Relaxed structures: Cs2AgI

In Cs2AgI, every I atom was replaced by Cl or Br. Each began in the structure of Cs2AgI, and the atoms and the lattice relaxed within its symmetry.

Cs2AgI (P4/mmm), relaxed in PBEsol (GPAW):
{"group": "P4/mmm", "cell": {"a": 4.435, "c": 8.906}, "sites": [["Ag", "1c", 0.5, 0.5, 0], ["Cs", "2g", 0, 0, 0.2474], ["I", "1d", 0.5, 0.5, 0.5]]}

Cs2AgI (P4/mmm), relaxed in r2SCAN (VASP):
{"group": "P4/mmm", "cell": {"a": 4.543, "c": 9.13}, "sites": [["Ag", "1c", 0.5, 0.5, 0], ["Cs", "2g", 0, 0, 0.2479], ["I", "1d", 0.5, 0.5, 0.5]]}

Cs2AgCl (P4/mmm), relaxed in PBEsol (GPAW):
{"group": "P4/mmm", "cell": {"a": 4.129, "c": 8.635}, "sites": [["Ag", "1c", 0.5, 0.5, 0], ["Cl", "1d", 0.5, 0.5, 0.5], ["Cs", "2g", 0, 0, 0.2698]]}

Cs2AgCl (P4/mmm), relaxed in r2SCAN (VASP):
{"group": "P4/mmm", "cell": {"a": 4.225, "c": 8.809}, "sites": [["Ag", "1c", 0.5, 0.5, 0], ["Cl", "1d", 0.5, 0.5, 0.5], ["Cs", "2g", 0, 0, 0.2703]]}

Cs2AgBr (P4/mmm), relaxed in PBEsol (GPAW):
{"group": "P4/mmm", "cell": {"a": 4.259, "c": 8.73}, "sites": [["Ag", "1c", 0.5, 0.5, 0], ["Br", "1d", 0.5, 0.5, 0.5], ["Cs", "2g", 0, 0, 0.2609]]}

Cs2AgBr (P4/mmm), relaxed in r2SCAN (VASP):
{"group": "P4/mmm", "cell": {"a": 4.355, "c": 8.918}, "sites": [["Ag", "1c", 0.5, 0.5, 0], ["Br", "1d", 0.5, 0.5, 0.5], ["Cs", "2g", 0, 0, 0.2615]]}

Cs2AgBr (P4/mmm), held on the lattice of Cs2AgI, relaxed in HSE06 (VASP):
{"group": "P4/mmm", "cell": {"a": 4.614, "c": 9.296}, "sites": [["Ag", "1c", 0.5, 0.5, 0], ["Br", "1d", 0.5, 0.5, 0.5], ["Cs", "2g", 0, 0, 0.266]]}

Cs2AgBr (P4/mmm), held on the lattice of Cs2AgI, relaxed in PBEsol (GPAW):
{"group": "P4/mmm", "cell": {"a": 4.435, "c": 8.906}, "sites": [["Ag", "1c", 0.5, 0.5, 0], ["Br", "1d", 0.5, 0.5, 0.5], ["Cs", "2g", 0, 0, 0.2625]]}

Cs2AgBr (P4/mmm), held on the lattice of Cs2AgI, relaxed in r2SCAN (VASP):
{"group": "P4/mmm", "cell": {"a": 4.543, "c": 9.129}, "sites": [["Ag", "1c", 0.5, 0.5, 0], ["Br", "1d", 0.5, 0.5, 0.5], ["Cs", "2g", 0, 0, 0.2629]]}
